Relaxed structures: Sc3N2

In Sc3N2, every Sc atom was replaced by Y or Lu. Each began in the structure of Sc3N2, and the atoms and the lattice relaxed within its symmetry.

Sc3N2 (P-3m1), relaxed in LDA (Quantum ESPRESSO):
{"group": "P-3m1", "cell": {"a": 3.157, "c": 7.774}, "sites": [["N", "2d", "1/3", "2/3", 0.8297], ["Sc", "1a", 0, 0, 0], ["Sc", "2d", "1/3", "2/3", 0.3143]]}

Sc3N2 (P-3m1), relaxed in r2SCAN+SOC (our DFT code):
{"group": "P-3m1", "cell": {"a": 3.211, "c": 7.921}, "sites": [["N", "2d", "1/3", "2/3", 0.8304], ["Sc", "1a", 0, 0, 0], ["Sc", "2d", "1/3", "2/3", 0.3133]]}

Sc3N2 (P-3m1), relaxed in mBEEF (VASP):
{"group": "P-3m1", "cell": {"a": 3.229, "c": 7.926}, "sites": [["N", "2d", "1/3", "2/3", 0.8308], ["Sc", "1a", 0, 0, 0], ["Sc", "2d", "1/3", "2/3", 0.3151]]}

Sc3N2 (P-3m1), relaxed in HSE06 (our DFT code):
{"group": "P-3m1", "cell": {"a": 3.203, "c": 7.902}, "sites": [["N", "2d", "1/3", "2/3", 0.83], ["Sc", "1a", 0, 0, 0], ["Sc", "2d", "1/3", "2/3", 0.313]]}

Sc3N2 (P-3m1), relaxed in HSEsol+SOC (our DFT code):
{"group": "P-3m1", "cell": {"a": 3.181, "c": 7.845}, "sites": [["N", "2d", "1/3", "2/3", 0.83], ["Sc", "1a", 0, 0, 0], ["Sc", "2d", "1/3", "2/3", 0.3132]]}

Sc3N2 (P-3m1), relaxed in optB88-vdW (CP2K):
{"group": "P-3m1", "cell": {"a": 3.214, "c": 7.898}, "sites": [["N", "2d", "1/3", "2/3", 0.8295], ["Sc", "1a", 0, 0, 0], ["Sc", "2d", "1/3", "2/3", 0.315]]}

Y3N2 (P-3m1), relaxed in r2SCAN (our DFT code):
{"group": "P-3m1", "cell": {"a": 3.493, "c": 8.714}, "sites": [["N", "2d", "1/3", "2/3", 0.8319], ["Y", "1a", 0, 0, 0], ["Y", "2d", "1/3", "2/3", 0.3111]]}

Y3N2 (P-3m1), relaxed in PBEsol (our DFT code):
{"group": "P-3m1", "cell": {"a": 3.461, "c": 8.631}, "sites": [["N", "2d", "1/3", "2/3", 0.8312], ["Y", "1a", 0, 0, 0], ["Y", "2d", "1/3", "2/3", 0.3115]]}

Y3N2 (P-3m1), relaxed in LDA (Quantum ESPRESSO):
{"group": "P-3m1", "cell": {"a": 3.432, "c": 8.561}, "sites": [["N", "2d", "1/3", "2/3", 0.8311], ["Y", "1a", 0, 0, 0], ["Y", "2d", "1/3", "2/3", 0.3118]]}

Y3N2 (P-3m1), relaxed in r2SCAN+SOC (our DFT code):
{"group": "P-3m1", "cell": {"a": 3.493, "c": 8.714}, "sites": [["N", "2d", "1/3", "2/3", 0.8319], ["Y", "1a", 0, 0, 0], ["Y", "2d", "1/3", "2/3", 0.3112]]}

Y3N2 (P-3m1), relaxed in mBEEF (VASP):
{"group": "P-3m1", "cell": {"a": 3.497, "c": 8.714}, "sites": [["N", "2d", "1/3", "2/3", 0.8314], ["Y", "1a", 0, 0, 0], ["Y", "2d", "1/3", "2/3", 0.3107]]}

Y3N2 (P-3m1), relaxed in HSE06 (our DFT code):
{"group": "P-3m1", "cell": {"a": 3.484, "c": 8.688}, "sites": [["N", "2d", "1/3", "2/3", 0.8312], ["Y", "1a", 0, 0, 0], ["Y", "2d", "1/3", "2/3", 0.3106]]}

Y3N2 (P-3m1), relaxed in HSEsol+SOC (our DFT code):
{"group": "P-3m1", "cell": {"a": 3.458, "c": 8.627}, "sites": [["N", "2d", "1/3", "2/3", 0.8313], ["Y", "1a", 0, 0, 0], ["Y", "2d", "1/3", "2/3", 0.3109]]}

Y3N2 (P-3m1), relaxed in optB88-vdW (CP2K):
{"group": "P-3m1", "cell": {"a": 3.493, "c": 8.678}, "sites": [["N", "2d", "1/3", "2/3", 0.8307], ["Y", "1a", 0, 0, 0], ["Y", "2d", "1/3", "2/3", 0.3136]]}

Lu3N2 (P-3m1), relaxed in r2SCAN (our DFT code):
{"group": "P-3m1", "cell": {"a": 3.369, "c": 8.344}, "sites": [["Lu", "1a", 0, 0, 0], ["Lu", "2d", "1/3", "2/3", 0.3153], ["N", "2d", "1/3", "2/3", 0.8315]]}

Lu3N2 (P-3m1), relaxed in PBEsol (our DFT code):
{"group": "P-3m1", "cell": {"a": 3.345, "c": 8.278}, "sites": [["Lu", "1a", 0, 0, 0], ["Lu", "2d", "1/3", "2/3", 0.3155], ["N", "2d", "1/3", "2/3", 0.8309]]}

Lu3N2 (P-3m1), relaxed in r2SCAN+SOC (our DFT code):
{"group": "P-3m1", "cell": {"a": 3.365, "c": 8.334}, "sites": [["Lu", "1a", 0, 0, 0], ["Lu", "2d", "1/3", "2/3", 0.3154], ["N", "2d", "1/3", "2/3", 0.8314]]}

Lu3N2 (P-3m1), relaxed in mBEEF (VASP):
{"group": "P-3m1", "cell": {"a": 3.367, "c": 8.335}, "sites": [["Lu", "1a", 0, 0, 0], ["Lu", "2d", "1/3", "2/3", 0.3164], ["N", "2d", "1/3", "2/3", 0.8311]]}

Lu3N2 (P-3m1), relaxed in HSE06 (our DFT code):
{"group": "P-3m1", "cell": {"a": 3.386, "c": 8.394}, "sites": [["Lu", "1a", 0, 0, 0], ["Lu", "2d", "1/3", "2/3", 0.3141], ["N", "2d", "1/3", "2/3", 0.8311]]}

Lu3N2 (P-3m1), relaxed in HSEsol+SOC (our DFT code):
{"group": "P-3m1", "cell": {"a": 3.352, "c": 8.315}, "sites": [["Lu", "1a", 0, 0, 0], ["Lu", "2d", "1/3", "2/3", 0.3144], ["N", "2d", "1/3", "2/3", 0.831]]}

Lu3N2 (P-3m1), relaxed in optB88-vdW (CP2K):
{"group": "P-3m1", "cell": {"a": 3.371, "c": 8.339}, "sites": [["Lu", "1a", 0, 0, 0], ["Lu", "2d", "1/3", "2/3", 0.3181], ["N", "2d", "1/3", "2/3", 0.8305]]}

Lu3N2 (P-3m1), held on the lattice of Sc3N2, relaxed in r2SCAN (our DFT code):
{"group": "P-3m1", "cell": {"a": 3.211, "c": 7.921}, "sites": [["Lu", "1a", 0, 0, 0], ["Lu", "2d", "1/3", "2/3", 0.3258], ["N", "2d", "1/3", "2/3", 0.828]]}

Lu3N2 (P-3m1), held on the lattice of Sc3N2, relaxed in PBEsol (our DFT code):
{"group": "P-3m1", "cell": {"a": 3.187, "c": 7.852}, "sites": [["Lu", "1a", 0, 0, 0], ["Lu", "2d", "1/3", "2/3", 0.3266], ["N", "2d", "1/3", "2/3", 0.8274]]}

Lu3N2 (P-3m1), held on the lattice of Sc3N2, relaxed in r2SCAN+SOC (our DFT code):
{"group": "P-3m1", "cell": {"a": 3.211, "c": 7.921}, "sites": [["Lu", "1a", 0, 0, 0], ["Lu", "2d", "1/3", "2/3", 0.3257], ["N", "2d", "1/3", "2/3", 0.8281]]}

Lu3N2 (P-3m1), held on the lattice of Sc3N2, relaxed in mBEEF (VASP):
{"group": "P-3m1", "cell": {"a": 3.229, "c": 7.927}, "sites": [["Lu", "1a", 0, 0, 0], ["Lu", "2d", "1/3", "2/3", 0.3277], ["N", "2d", "1/3", "2/3", 0.8266]]}

Lu3N2 (P-3m1), held on the lattice of Sc3N2, relaxed in HSE06 (our DFT code):
{"group": "P-3m1", "cell": {"a": 3.203, "c": 7.902}, "sites": [["Lu", "1a", 0, 0, 0], ["Lu", "2d", "1/3", "2/3", 0.326], ["N", "2d", "1/3", "2/3", 0.8272]]}

Lu3N2 (P-3m1), held on the lattice of Sc3N2, relaxed in HSEsol+SOC (our DFT code):
{"group": "P-3m1", "cell": {"a": 3.181, "c": 7.846}, "sites": [["Lu", "1a", 0, 0, 0], ["Lu", "2d", "1/3", "2/3", 0.3262], ["N", "2d", "1/3", "2/3", 0.8271]]}

Lu3N2 (P-3m1), held on the lattice of Sc3N2, relaxed in optB88-vdW (CP2K):
{"group": "P-3m1", "cell": {"a": 3.214, "c": 7.897}, "sites": [["Lu", "1a", 0, 0, 0], ["Lu", "2d", "1/3", "2/3", 0.328], ["N", "2d", "1/3", "2/3", 0.8272]]}
